Relaxed structures: SrAu4CuGa2

In SrAu4CuGa2, one Cu atom in 4 was replaced by Li, Ag or Cd. All runs used one cell of 32 atoms, in which the atoms and the lattice relaxed.

SrAu4CuGa2 (R-3m), relaxed in HSE06:
{"group": "R-3m", "cell": {"a": 4.441, "c": 27.797}, "sites": [["Au", "6c", 0, 0, 0.1383], ["Au", "6c", 0, 0, 0.4061], ["Cu", "3b", 0, 0, 0.5], ["Ga", "6c", 0, 0, 0.2398], ["Sr", "3a", 0, 0, 0]]}

Li substituting for Cu in SrAu4CuGa2 (R-3m), 1 in 4, relaxed in r2SCAN:
{"group": "R-3m", "cell": {"a": 8.816, "c": 27.826}, "sites": [["Au", "6c", 0, 0, 0.0933], ["Au", "6c", 0, 0, 0.36], ["Au", "18h", 0.0004, 0.5002, 0.3612], ["Au", "18h", 0.0013, 0.5006, 0.0941], ["Cu", "9e", 0, 0.5, 0], ["Ga", "6c", 0, 0, 0.2558], ["Ga", "18h", 0.0013, 0.5007, 0.739], ["Li", "3a", 0, 0, 0], ["Sr", "3b", 0, 0, 0.5], ["Sr", "9d", 0, 0.5, 0.5]]}

Li substituting for Cu in SrAu4CuGa2 (R-3m), 1 in 4, relaxed in PBEsol:
{"group": "R-3m", "cell": {"a": 8.769, "c": 27.383}, "sites": [["Au", "6c", 0, 0, 0.1392], ["Au", "6c", 0, 0, 0.4064], ["Au", "18h", 0.0006, 0.5003, 0.8623], ["Au", "18h", 0.0016, 0.5008, 0.5946], ["Cu", "9d", 0, 0.5, 0.5], ["Ga", "6c", 0, 0, 0.2437], ["Ga", "18h", 0.0011, 0.5006, 0.2389], ["Li", "3b", 0, 0, 0.5], ["Sr", "3a", 0, 0, 0], ["Sr", "9e", 0, 0.5, 0]]}

Li substituting for Cu in SrAu4CuGa2 (R-3m), 1 in 4, relaxed in HSE06:
{"group": "R-3m", "cell": {"a": 8.894, "c": 27.638}, "sites": [["Au", "6c", 0, 0, 0.0923], ["Au", "6c", 0, 0, 0.3605], ["Au", "18h", 0.0005, 0.5003, 0.6377], ["Au", "18h", 0.0009, 0.5004, 0.0945], ["Cu", "9e", 0, 0.5, 0], ["Ga", "6c", 0, 0, 0.2572], ["Ga", "18h", 0.0002, 0.5001, 0.2617], ["Li", "3a", 0, 0, 0], ["Sr", "3b", 0, 0, 0.5], ["Sr", "9d", 0, 0.5, 0.5]]}

Ag substituting for Cu in SrAu4CuGa2 (R-3m), 1 in 4, relaxed in r2SCAN:
{"group": "R-3m", "cell": {"a": 8.844, "c": 28.073}, "sites": [["Ag", "3a", 0, 0, 0], ["Au", "6c", 0, 0, 0.0982], ["Au", "6c", 0, 0, 0.3664], ["Au", "18h", 0.0004, 0.5002, 0.0935], ["Au", "18h", 0.0162, 0.5081, 0.3604], ["Cu", "9e", 0, 0.5, 0], ["Ga", "6c", 0, 0, 0.2565], ["Ga", "18h", 0.0036, 0.5018, 0.7407], ["Sr", "3b", 0, 0, 0.5], ["Sr", "9d", 0, 0.5, 0.5]]}

Ag substituting for Cu in SrAu4CuGa2 (R-3m), 1 in 4, relaxed in PBEsol:
{"group": "R-3m", "cell": {"a": 8.787, "c": 27.645}, "sites": [["Ag", "3a", 0, 0, 0], ["Au", "6c", 0, 0, 0.0988], ["Au", "6c", 0, 0, 0.3643], ["Au", "18h", 0.0023, 0.5011, 0.094], ["Au", "18h", 0.0138, 0.5069, 0.3626], ["Cu", "9e", 0, 0.5, 0], ["Ga", "6c", 0, 0, 0.2564], ["Ga", "18h", 0.0037, 0.5018, 0.7398], ["Sr", "3b", 0, 0, 0.5], ["Sr", "9d", 0, 0.5, 0.5]]}

Ag substituting for Cu in SrAu4CuGa2 (R-3m), 1 in 4, relaxed in HSE06:
{"group": "R-3m", "cell": {"a": 8.922, "c": 27.873}, "sites": [["Ag", "3b", 0, 0, 0.5], ["Au", "6c", 0, 0, 0.1349], ["Au", "6c", 0, 0, 0.4015], ["Au", "18h", 0.0011, 0.5006, 0.5936], ["Au", "18h", 0.0131, 0.5066, 0.8622], ["Cu", "9d", 0, 0.5, 0.5], ["Ga", "6c", 0, 0, 0.241], ["Ga", "18h", 0.0032, 0.5016, 0.2398], ["Sr", "3a", 0, 0, 0], ["Sr", "9e", 0, 0.5, 0]]}

Cd substituting for Cu in SrAu4CuGa2 (R-3m), 1 in 4, relaxed in r2SCAN:
{"group": "R-3m", "cell": {"a": 8.879, "c": 28.017}, "sites": [["Au", "6c", 0, 0, 0.133], ["Au", "6c", 0, 0, 0.4013], ["Au", "18h", 0.0006, 0.5003, 0.4065], ["Au", "18h", 0.0177, 0.5088, 0.8601], ["Cd", "3b", 0, 0, 0.5], ["Cu", "9d", 0, 0.5, 0.5], ["Ga", "6c", 0, 0, 0.2435], ["Ga", "18h", 0.0018, 0.5009, 0.2426], ["Sr", "3a", 0, 0, 0], ["Sr", "9e", 0, 0.5, 0]]}

Cd substituting for Cu in SrAu4CuGa2 (R-3m), 1 in 4, relaxed in PBEsol:
{"group": "R-3m", "cell": {"a": 8.822, "c": 27.587}, "sites": [["Au", "6c", 0, 0, 0.1352], ["Au", "6c", 0, 0, 0.4007], ["Au", "18h", 0.0012, 0.5006, 0.5941], ["Au", "18h", 0.0154, 0.5077, 0.8624], ["Cd", "3b", 0, 0, 0.5], ["Cu", "9d", 0, 0.5, 0.5], ["Ga", "6c", 0, 0, 0.2439], ["Ga", "18h", 0.0017, 0.5008, 0.2416], ["Sr", "3a", 0, 0, 0], ["Sr", "9e", 0, 0.5, 0]]}

Cd substituting for Cu in SrAu4CuGa2 (R-3m), 1 in 4, relaxed in HSE06:
{"group": "R-3m", "cell": {"a": 8.938, "c": 27.933}, "sites": [["Au", "6c", 0, 0, 0.1351], ["Au", "6c", 0, 0, 0.4011], ["Au", "18h", 0.0004, 0.5002, 0.5937], ["Au", "18h", 0.0141, 0.5071, 0.8622], ["Cd", "3b", 0, 0, 0.5], ["Cu", "9d", 0, 0.5, 0.5], ["Ga", "6c", 0, 0, 0.2413], ["Ga", "18h", 0.001, 0.5005, 0.2414], ["Sr", "3a", 0, 0, 0], ["Sr", "9e", 0, 0.5, 0]]}
